Relaxed structures: ZrTiPt2Si2

One point defect at a time was put into ZrTiPt2Si2: Si vacancy (site 2 of 2); Zr-on-Ti antisite; Pt-on-Ti antisite. The perfect cell has 48 atoms. Its lattice was held, and the atoms relaxed.

A neutral Si vacancy (site 2 of 2) in ZrTiPt2Si2 (P-4m2), 48-atom cell, relaxed in HSE06:
{"group": "I-42m", "cell": {"a": 11.94, "c": 11.95}, "sites": [["Pt", "8i", 0.1262, 0.1262, 0.6288], ["Pt", "8i", 0.1275, 0.1275, 0.1419], ["Pt", "16j", 0.1228, 0.3735, 0.8703], ["Si", "2b", 0, 0, 0.5], ["Si", "4c", 0, 0.5, 0], ["Si", "8i", 0.2488, 0.2488, 0.0006], ["Si", "16j", 0.0013, 0.2509, 0.7489], ["Ti", "4d", 0, 0.5, 0.25], ["Ti", "4e", 0, 0, 0.259], ["Ti", "8i", 0.2485, 0.2485, 0.7513], ["Zr", "8f", 0, 0.2415, 0], ["Zr", "8g", 0, 0.252, 0.5]]}

A neutral Si vacancy (site 2 of 2) in ZrTiPt2Si2 (P-4m2), 48-atom cell, relaxed in PBEsol:
{"group": "I-42m", "cell": {"a": 11.913, "c": 11.931}, "sites": [["Pt", "8i", 0.1259, 0.1259, 0.6289], ["Pt", "8i", 0.1277, 0.1277, 0.1416], ["Pt", "16j", 0.1226, 0.3736, 0.8706], ["Si", "2b", 0, 0, 0.5], ["Si", "4c", 0, 0.5, 0], ["Si", "8i", 0.2488, 0.2488, 0.0008], ["Si", "16j", 0.0012, 0.2511, 0.7489], ["Ti", "4d", 0, 0.5, 0.25], ["Ti", "4e", 0, 0, 0.2581], ["Ti", "8i", 0.2483, 0.2483, 0.7517], ["Zr", "8f", 0, 0.2412, 0], ["Zr", "8g", 0, 0.2518, 0.5]]}

A neutral Si vacancy (site 2 of 2) in ZrTiPt2Si2 (P-4m2), 48-atom cell, relaxed in r2SCAN:
{"group": "I-42m", "cell": {"a": 11.977, "c": 11.992}, "sites": [["Pt", "8i", 0.1259, 0.1259, 0.629], ["Pt", "8i", 0.1278, 0.1278, 0.1419], ["Pt", "16j", 0.1226, 0.3736, 0.8704], ["Si", "2b", 0, 0, 0.5], ["Si", "4c", 0, 0.5, 0], ["Si", "8i", 0.2489, 0.2489, 0.0008], ["Si", "16j", 0.0012, 0.2509, 0.7491], ["Ti", "4d", 0, 0.5, 0.25], ["Ti", "4e", 0, 0, 0.2579], ["Ti", "8i", 0.2481, 0.2481, 0.7517], ["Zr", "8f", 0, 0.2413, 0], ["Zr", "8g", 0, 0.2519, 0.5]]}

A neutral Zr-on-Ti antisite in ZrTiPt2Si2 (P-4m2), 48-atom cell, relaxed in HSE06:
{"group": "I-42m", "cell": {"a": 11.94, "c": 11.95}, "sites": [["Pt", "8i", 0.1245, 0.1245, 0.8813], ["Pt", "8i", 0.1296, 0.1296, 0.3783], ["Pt", "16j", 0.1246, 0.3752, 0.1185], ["Si", "4d", 0, 0.5, 0.25], ["Si", "4e", 0, 0, 0.2472], ["Si", "8f", 0, 0.2499, 0], ["Si", "8g", 0, 0.2523, 0.5], ["Si", "8i", 0.2489, 0.2489, 0.7485], ["Ti", "2a", 0, 0, 0], ["Ti", "4c", 0, 0.5, 0], ["Ti", "8i", 0.2489, 0.2489, 0], ["Zr", "2b", 0, 0, 0.5], ["Zr", "16j", 0.0001, 0.2505, 0.2497]]}

A neutral Zr-on-Ti antisite in ZrTiPt2Si2 (P-4m2), 48-atom cell, relaxed in PBEsol:
{"group": "I-42m", "cell": {"a": 11.913, "c": 11.931}, "sites": [["Pt", "8i", 0.1245, 0.1245, 0.8812], ["Pt", "8i", 0.1295, 0.1295, 0.3783], ["Pt", "16j", 0.1246, 0.3751, 0.1187], ["Si", "4d", 0, 0.5, 0.25], ["Si", "4e", 0, 0, 0.2472], ["Si", "8f", 0, 0.2499, 0], ["Si", "8g", 0, 0.2524, 0.5], ["Si", "8i", 0.2489, 0.2489, 0.7486], ["Ti", "2a", 0, 0, 0], ["Ti", "4c", 0, 0.5, 0], ["Ti", "8i", 0.2489, 0.2489, 0.0001], ["Zr", "2b", 0, 0, 0.5], ["Zr", "16j", 0, 0.2505, 0.7502]]}

A neutral Zr-on-Ti antisite in ZrTiPt2Si2 (P-4m2), 48-atom cell, relaxed in r2SCAN:
{"group": "I-42m", "cell": {"a": 11.977, "c": 11.992}, "sites": [["Pt", "8i", 0.1245, 0.1245, 0.8813], ["Pt", "8i", 0.1296, 0.1296, 0.3784], ["Pt", "16j", 0.1246, 0.3751, 0.1185], ["Si", "4d", 0, 0.5, 0.25], ["Si", "4e", 0, 0, 0.2469], ["Si", "8f", 0, 0.2499, 0], ["Si", "8g", 0, 0.2525, 0.5], ["Si", "8i", 0.249, 0.249, 0.7486], ["Ti", "2a", 0, 0, 0], ["Ti", "4c", 0, 0.5, 0], ["Ti", "8i", 0.2489, 0.2489, 0], ["Zr", "2b", 0, 0, 0.5], ["Zr", "16j", 0.0001, 0.2505, 0.2498]]}

A neutral Pt-on-Ti antisite in ZrTiPt2Si2 (P-4m2), 48-atom cell, relaxed in HSE06:
{"group": "Fmm2", "cell": {"a": 16.886, "b": 16.886, "c": 11.95}, "sites": [["Pt", "4a", 0, 0, 0.9748], ["Pt", "8c", 0, 0.1233, 0.3826], ["Pt", "8c", 0, 0.1377, 0.8867], ["Pt", "8d", 0.1225, 0, 0.1152], ["Pt", "8d", 0.1272, 0, 0.6193], ["Pt", "16e", 0.126, 0.2487, 0.6203], ["Pt", "16e", 0.2493, 0.1242, 0.379], ["Si", "4a", 0, 0, 0.2535], ["Si", "4a", 0, 0, 0.7499], ["Si", "8b", 0.25, 0.25, 0.2501], ["Si", "8c", 0, 0.2485, 0.2526], ["Si", "8d", 0.2487, 0, 0.247], ["Si", "16e", 0.1257, 0.1242, 0.5005], ["Si", "16e", 0.1279, 0.1268, 0.002], ["Ti", "4a", 0, 0, 0.5029], ["Ti", "8b", 0.25, 0.25, 0.4991], ["Ti", "8c", 0, 0.2454, 0.5049], ["Ti", "8d", 0.2497, 0, 0.9979], ["Zr", "16e", 0.1234, 0.125, 0.7521], ["Zr", "16e", 0.1234, 0.125, 0.2487]]}

A neutral Pt-on-Ti antisite in ZrTiPt2Si2 (P-4m2), 48-atom cell, relaxed in PBEsol:
{"group": "Fmm2", "cell": {"a": 16.848, "b": 16.848, "c": 11.931}, "sites": [["Pt", "4a", 0, 0, 0.9731], ["Pt", "8c", 0, 0.123, 0.3824], ["Pt", "8c", 0, 0.1383, 0.887], ["Pt", "8d", 0.1219, 0, 0.1145], ["Pt", "8d", 0.1272, 0, 0.6198], ["Pt", "16e", 0.126, 0.2487, 0.6205], ["Pt", "16e", 0.2493, 0.1242, 0.3788], ["Si", "4a", 0, 0, 0.253], ["Si", "4a", 0, 0, 0.7516], ["Si", "8b", 0.25, 0.25, 0.2501], ["Si", "8c", 0, 0.2481, 0.2525], ["Si", "8d", 0.2488, 0, 0.2473], ["Si", "16e", 0.1257, 0.1241, 0.5006], ["Si", "16e", 0.1278, 0.127, 0.0017], ["Ti", "4a", 0, 0, 0.5036], ["Ti", "8b", 0.25, 0.25, 0.499], ["Ti", "8c", 0, 0.2447, 0.5053], ["Ti", "8d", 0.2496, 0, 0.9981], ["Zr", "16e", 0.1232, 0.1251, 0.7523], ["Zr", "16e", 0.1234, 0.1247, 0.2483]]}

A neutral Pt-on-Ti antisite in ZrTiPt2Si2 (P-4m2), 48-atom cell, relaxed in r2SCAN:
{"group": "Fmm2", "cell": {"a": 16.939, "b": 16.939, "c": 11.992}, "sites": [["Pt", "4a", 0, 0, 0.9733], ["Pt", "8c", 0, 0.1231, 0.3826], ["Pt", "8c", 0, 0.1383, 0.8869], ["Pt", "8d", 0.1223, 0, 0.1145], ["Pt", "8d", 0.1272, 0, 0.6195], ["Pt", "16e", 0.1261, 0.2487, 0.6204], ["Pt", "16e", 0.2493, 0.1242, 0.379], ["Si", "4a", 0, 0, 0.2536], ["Si", "4a", 0, 0, 0.7509], ["Si", "8b", 0.25, 0.25, 0.2501], ["Si", "8c", 0, 0.2483, 0.2529], ["Si", "8d", 0.2489, 0, 0.2473], ["Si", "16e", 0.1257, 0.1241, 0.5006], ["Si", "16e", 0.1278, 0.1271, 0.0018], ["Ti", "4a", 0, 0, 0.5033], ["Ti", "8b", 0.25, 0.25, 0.499], ["Ti", "8c", 0, 0.245, 0.5052], ["Ti", "8d", 0.2496, 0, 0.9979], ["Zr", "16e", 0.1233, 0.1251, 0.7522], ["Zr", "16e", 0.1234, 0.1248, 0.2484]]}
